Relaxed structures: SnPtS4

In SnPtS4, every Sn atom was replaced by Ti or Pb. Each began in the structure of SnPtS4, and the atoms and the lattice relaxed within its symmetry.

PbPtS4 (P-3m1), held on the lattice of SnPtS4, relaxed in PBE+D3(BJ):
{"group": "P-3m1", "cell": {"a": 3.618, "c": 10.658}, "sites": [["Pb", "1a", 0, 0, 0], ["Pt", "1b", 0, 0, 0.5], ["S", "2d", "1/3", "2/3", 0.1525], ["S", "2d", "1/3", "2/3", 0.6118]]}
